Relaxed structures: ScNbCo2Sb2

Films of ScNbCo2Sb2 were cut with (010), (100) or (110) faces. Each has the bulk's composition, and bare surfaces. Indices refer to the conventional cell of the ordered crystal (Pmn21). On the cubic axes of the simpler crystal in which Sc and Nb aren't told apart, (010) is of the type {110}, (100) is of the type {110} and (110) is of the type {310}. The in-plane lattice was held at the bulk's, and all atoms relaxed.

ScNbCo2Sb2 (Pmn21), relaxed in PBEsol:
{"group": "Pmn2_1", "cell": {"a": 4.2, "b": 8.395, "c": 5.939}, "sites": [["Co", "2a", 0, 0.3847, 0.7288], ["Co", "2a", 0, 0.8612, 0.7567], ["Nb", "2a", 0, 0.6253, 0.9847], ["Sb", "2a", 0, 0.1226, 0.5011], ["Sb", "2a", 0, 0.6276, 0.4825], ["Sc", "2a", 0, 0.1241, 0.0003]]}

ScNbCo2Sb2 (Pmn21), relaxed in r2SCAN+rVV10:
{"group": "Pmn2_1", "cell": {"a": 4.217, "b": 8.426, "c": 5.962}, "sites": [["Co", "2a", 0, 0.3849, 0.7283], ["Co", "2a", 0, 0.8604, 0.7575], ["Nb", "2a", 0, 0.6253, 0.984], ["Sb", "2a", 0, 0.1227, 0.5011], ["Sb", "2a", 0, 0.6276, 0.4823], ["Sc", "2a", 0, 0.124, 0.0007]]}

The (010) surface of ScNbCo2Sb2 (Pmn21), 8.4 Å film, relaxed in HSE06:
12
Lattice="5.9478 0 0 0 4.2088 0 0 0 19.4587" pbc="T T F"
Sb 2.949 0 6.389
Nb 5.862 0 6.719
Co 1.314 2.104 6.666
Co 4.543 0 8.554
Sc 2.934 2.104 8.578
Sb 5.916 2.104 8.759
Sb 2.942 0 10.7
Sc 5.907 0 10.88
Co 1.57 2.104 10.905
Nb 2.888 2.104 12.74
Co 4.288 0 12.793
Sb 5.923 2.104 13.07

The (010) surface of ScNbCo2Sb2 (Pmn21), 8.4 Å film, relaxed in PBEsol:
12
Lattice="5.9394 0 0 0 4.2 0 0 0 19.4587" pbc="T T F"
Sb 2.96 0 6.39
Nb 5.892 0 6.715
Co 1.324 2.1 6.683
Co 4.51 0 8.562
Sc 2.908 2.1 8.579
Sb 5.889 2.1 8.774
Sb 2.919 0 10.684
Sc 5.878 0 10.88
Co 1.541 2.1 10.897
Nb 2.923 2.1 12.744
Co 4.294 0 12.775
Sb 5.93 2.1 13.069

The (010) surface of ScNbCo2Sb2 (Pmn21), 8.4 Å film, relaxed in r2SCAN:
12
Lattice="5.9803 0 0 0 4.23 0 0 0 19.4587" pbc="T T F"
Sb 2.975 0 6.366
Nb 5.92 0 6.698
Co 1.326 2.115 6.664
Co 4.556 0 8.55
Sc 2.936 2.115 8.568
Sb 5.934 2.115 8.763
Sb 2.943 0 10.696
Sc 5.926 0 10.89
Co 1.565 2.115 10.909
Co 4.316 0 12.795
Nb 2.93 2.115 12.76
Sb 5.965 2.115 13.093

The (010) surface of ScNbCo2Sb2 (Pmn21), 8.4 Å film, relaxed in r2SCAN+rVV10:
12
Lattice="5.9617 0 0 0 4.2168 0 0 0 19.4587" pbc="T T F"
Sb 2.968 0 6.373
Nb 5.902 0 6.702
Co 1.323 2.108 6.668
Co 4.538 0 8.556
Sc 2.926 2.108 8.573
Sb 5.915 2.108 8.767
Sb 2.934 0 10.692
Sc 5.907 0 10.886
Co 1.557 2.108 10.903
Co 4.304 0 12.791
Nb 2.922 2.108 12.757
Sb 5.949 2.108 13.086

The (100) surface of ScNbCo2Sb2 (Pmn21), 10.5 Å film, relaxed in HSE06:
30
Lattice="8.4001 0 0 0 5.9478 0 0 0 21.3997" pbc="T T F"
Sb 7.363 -0.001 6.324
Sb 3.145 5.699 6.346
Sc 7.359 2.973 6.513
Co 1.218 1.525 6.621
Co 5.147 1.349 6.699
Nb 3.138 2.812 6.691
Sc 1.061 0.068 8.545
Sb 5.302 2.921 8.63
Sb 0.99 3.042 8.617
Co 3.209 4.282 8.604
Co 7.236 4.508 8.562
Nb 5.239 5.899 8.563
Sb 7.359 0.035 10.7
Co 5.163 1.401 10.7
Co 1.167 1.565 10.7
Nb 3.146 2.869 10.7
Sc 7.351 3.011 10.7
Sb 3.137 5.842 10.7
Sb 5.302 2.921 12.77
Sb 0.99 3.042 12.783
Co 3.209 4.282 12.796
Co 7.236 4.508 12.838
Nb 5.239 5.899 12.837
Sc 1.061 0.068 12.855
Co 5.147 1.349 14.7
Nb 3.138 2.812 14.709
Co 1.218 1.525 14.779
Sc 7.359 2.973 14.887
Sb 7.363 -0.001 15.076
Sb 3.145 5.699 15.053

The (100) surface of ScNbCo2Sb2 (Pmn21), 10.5 Å film, relaxed in PBEsol:
30
Lattice="8.3949 0 0 0 5.9394 0 0 0 21.3997" pbc="T T F"
Sb 7.349 0.064 6.436
Sb 3.152 5.732 6.358
Sc 7.326 2.974 6.47
Co 1.181 1.498 6.623
Co 5.143 1.38 6.713
Nb 3.156 2.833 6.677
Sc 1.079 0.039 8.547
Sb 5.306 2.91 8.645
Sb 0.986 3.012 8.608
Co 3.211 4.279 8.606
Co 7.253 4.479 8.557
Nb 5.229 5.872 8.581
Sb 7.372 0.012 10.7
Co 5.169 1.378 10.7
Co 1.154 1.543 10.7
Nb 3.144 2.865 10.7
Sc 7.355 2.98 10.7
Sb 3.126 5.83 10.7
Sb 5.306 2.91 12.755
Sb 0.986 3.012 12.792
Co 3.211 4.279 12.794
Co 7.253 4.479 12.843
Nb 5.229 5.872 12.819
Sc 1.079 0.039 12.852
Co 5.143 1.38 14.687
Nb 3.156 2.833 14.723
Co 1.181 1.498 14.777
Sc 7.326 2.974 14.929
Sb 7.349 0.064 14.964
Sb 3.152 5.732 15.042

The (100) surface of ScNbCo2Sb2 (Pmn21), 10.5 Å film, relaxed in r2SCAN:
30
Lattice="8.4526 0 0 0 5.9803 0 0 0 21.3997" pbc="T T F"
Sb 3.169 5.761 6.328
Sb 7.402 0.032 6.36
Sc 7.39 2.987 6.461
Co 1.202 1.522 6.604
Co 5.177 1.374 6.691
Nb 3.17 2.846 6.66
Sc 1.075 0.052 8.53
Co 7.291 4.518 8.548
Sb 5.341 2.933 8.623
Sb 0.994 3.043 8.598
Co 3.234 4.305 8.593
Nb 5.272 5.917 8.561
Sb 7.419 0.021 10.7
Co 5.201 1.394 10.7
Co 1.171 1.566 10.7
Nb 3.167 2.887 10.7
Sc 7.401 3.011 10.7
Sb 3.149 5.877 10.7
Sb 5.341 2.933 12.777
Sb 0.994 3.043 12.801
Co 3.234 4.305 12.807
Nb 5.272 5.917 12.839
Sc 1.075 0.052 12.87
Co 7.291 4.518 12.852
Co 5.177 1.374 14.709
Nb 3.17 2.846 14.739
Co 1.202 1.522 14.796
Sc 7.39 2.987 14.938
Sb 7.402 0.032 15.04
Sb 3.169 5.761 15.071

The (100) surface of ScNbCo2Sb2 (Pmn21), 10.5 Å film, relaxed in r2SCAN+rVV10:
30
Lattice="8.4257 0 0 0 5.9617 0 0 0 21.3997" pbc="T T F"
Sb 3.159 5.745 6.339
Sb 7.379 0.037 6.379
Sc 7.363 2.98 6.461
Co 1.195 1.515 6.61
Co 5.162 1.373 6.697
Nb 3.162 2.839 6.664
Sc 1.075 0.049 8.537
Sb 5.325 2.923 8.629
Sb 0.99 3.031 8.602
Co 3.223 4.293 8.6
Co 7.271 4.503 8.554
Nb 5.253 5.898 8.569
Sb 7.397 0.019 10.7
Co 5.186 1.388 10.7
Co 1.163 1.557 10.7
Nb 3.157 2.878 10.7
Sc 7.378 3 10.7
Sb 3.138 5.858 10.7
Sb 5.325 2.923 12.771
Sb 0.99 3.031 12.797
Co 3.223 4.293 12.8
Co 7.271 4.503 12.846
Nb 5.253 5.898 12.83
Sc 1.075 0.049 12.862
Co 5.162 1.373 14.703
Nb 3.162 2.839 14.735
Co 1.195 1.515 14.79
Sc 7.363 2.98 14.939
Sb 7.379 0.037 15.021
Sb 3.159 5.745 15.061

The (110) surface of ScNbCo2Sb2 (Pmn21), 11.3 Å film, relaxed in HSE06:
36
Lattice="5.9478 0 0 0 9.3955 0 0 0 23.3221" pbc="T T F"
Sb 5.84 1.875 6.356
Sc 2.882 1.95 6.558
Co 4.433 6.403 6.733
Sb 2.73 4.724 7.379
Nb 5.737 4.659 7.501
Co 1.618 9.298 7.521
Co 4.451 2.944 8.346
Sb 5.919 7.562 8.311
Nb 2.94 7.486 8.44
Sc 0.07 0.956 9.225
Sb 3.038 0.943 9.302
Co 1.353 5.725 9.36
Sc 2.983 3.78 10.237
Sb 0.018 3.737 10.285
Co 4.349 8.369 10.271
Co 1.551 1.769 11.218
Nb 5.861 6.578 11.186
Sb 2.886 6.563 11.25
Nb 2.887 0.005 12.136
Sb 5.859 0.019 12.072
Co 4.525 4.814 12.104
Sb 2.992 2.846 13.037
Sc 0.009 2.802 13.085
Co 1.375 7.609 13.051
Co 4.326 0.857 13.962
Sb 0.065 5.64 14.02
Sc 3.044 5.627 14.097
Nb 5.914 8.492 14.882
Co 1.477 3.639 14.976
Sb 2.945 8.417 15.011
Nb 2.763 1.923 15.822
Co 4.592 6.68 15.801
Sb 5.703 1.859 15.943
Co 1.459 0.179 16.59
Sc 5.855 4.633 16.765
Sb 2.866 4.708 16.967

The (110) surface of ScNbCo2Sb2 (Pmn21), 11.3 Å film, relaxed in PBEsol:
36
Lattice="5.9394 0 0 0 9.3869 0 0 0 23.3221" pbc="T T F"
Sb 5.895 1.876 6.435
Sc 2.917 1.923 6.54
Co 4.357 6.485 6.764
Sb 2.755 4.702 7.367
Nb 5.767 4.68 7.533
Co 1.606 9.321 7.519
Co 4.435 2.926 8.348
Sb 5.916 7.579 8.311
Nb 2.939 7.481 8.438
Sc 0.049 0.945 9.249
Sb 3.022 0.953 9.31
Co 1.335 5.701 9.332
Sc 2.96 3.779 10.228
Sb 0.001 3.72 10.293
Co 4.348 8.373 10.283
Co 1.536 1.783 11.219
Sb 2.879 6.549 11.238
Nb 5.855 6.579 11.182
Sb 5.849 0.027 12.085
Co 4.506 4.794 12.103
Nb 2.885 9.385 12.141
Sb 2.971 2.856 13.029
Co 1.379 7.59 13.039
Sc 5.93 2.798 13.095
Co 4.305 0.876 13.99
Sb 0.052 5.624 14.012
Sc 3.018 5.632 14.073
Nb 5.909 8.482 14.884
Co 1.465 3.651 14.974
Sb 2.947 8.384 15.011
Nb 2.798 1.897 15.789
Co 4.576 6.642 15.803
Sb 5.725 1.875 15.955
Co 1.387 0.092 16.558
Sc 5.887 4.653 16.782
Sb 2.926 4.7 16.887

The (110) surface of ScNbCo2Sb2 (Pmn21), 11.3 Å film, relaxed in r2SCAN:
36
Lattice="5.9803 0 0 0 9.4519 0 0 0 23.3221" pbc="T T F"
Sb 5.909 1.882 6.366
Sc 2.916 1.944 6.512
Co 4.399 6.521 6.742
Sb 2.771 4.744 7.333
Nb 5.798 4.703 7.508
Co 1.628 9.372 7.498
Co 4.476 2.957 8.326
Sb 5.96 7.626 8.29
Nb 2.962 7.531 8.423
Sc 0.054 0.957 9.221
Sb 3.045 0.957 9.291
Co 1.343 5.743 9.324
Sc 2.988 3.806 10.214
Sb 0.006 3.748 10.288
Co 4.374 8.427 10.276
Co 1.555 1.787 11.217
Sb 2.901 6.595 11.241
Nb 5.893 6.622 11.179
Nb 2.903 0 12.143
Sb 5.891 0.028 12.081
Co 4.545 4.836 12.105
Sb 2.996 2.874 13.035
Co 1.383 7.647 13.046
Sc 5.978 2.816 13.109
Co 4.333 0.88 13.998
Sb 0.055 5.666 14.031
Sc 3.044 5.665 14.102
Nb 5.952 8.543 14.899
Co 1.486 3.665 14.996
Sb 2.969 8.448 15.032
Nb 2.808 1.919 15.814
Co 4.618 6.702 15.824
Sb 5.761 1.878 15.99
Co 1.408 0.101 16.58
Sc 5.906 4.678 16.81
Sb 2.918 4.74 16.956

The (110) surface of ScNbCo2Sb2 (Pmn21), 11.3 Å film, relaxed in r2SCAN+rVV10:
36
Lattice="5.9617 0 0 0 9.422 0 0 0 23.3221" pbc="T T F"
Sb 5.894 1.871 6.384
Sc 2.911 1.931 6.515
Co 4.385 6.506 6.745
Sb 2.766 4.728 7.345
Nb 5.785 4.689 7.514
Co 1.622 9.339 7.503
Co 4.461 2.945 8.334
Sb 5.94 7.602 8.303
Nb 2.952 7.507 8.429
Sc 0.05 0.954 9.231
Sb 3.032 0.955 9.296
Co 1.34 5.723 9.33
Sc 2.977 3.794 10.218
Sb 0.004 3.735 10.291
Co 4.361 8.403 10.28
Co 1.547 1.784 11.217
Sb 2.892 6.573 11.241
Nb 5.875 6.601 11.181
Nb 2.895 0 12.141
Sb 5.873 0.028 12.081
Co 4.528 4.818 12.105
Sb 2.985 2.866 13.031
Co 1.38 7.62 13.042
Sc 5.958 2.808 13.104
Co 4.321 0.879 13.993
Sb 0.051 5.647 14.026
Sc 3.031 5.648 14.091
Nb 5.933 8.517 14.893
Co 1.48 3.656 14.988
Sb 2.959 8.421 15.019
Nb 2.804 1.912 15.808
Co 4.602 6.685 15.819
Sb 5.747 1.874 15.977
Co 1.405 0.095 16.577
Sc 5.892 4.67 16.807
Sb 2.913 4.73 16.938
